Relaxed structures: MnSnS2

In MnSnS2, every Sn atom was replaced by Ge, Pt or Pb. Each began in the structure of MnSnS2, and the atoms and the lattice relaxed within its symmetry.

MnGeS2 (C2/m), held on the lattice of MnSnS2, spin-polarized, relaxed in PBE (VASP):
{"group": "C2/m", "cell": {"a": 6.668, "b": 3.843, "c": 6.889, "beta": 109.06}, "sites": [["Ge", "2a", 0, 0, 0], ["Mn", "2d", 0, 0.5, 0.5], ["S", "4i", 0.2426, 0, 0.7318]]}
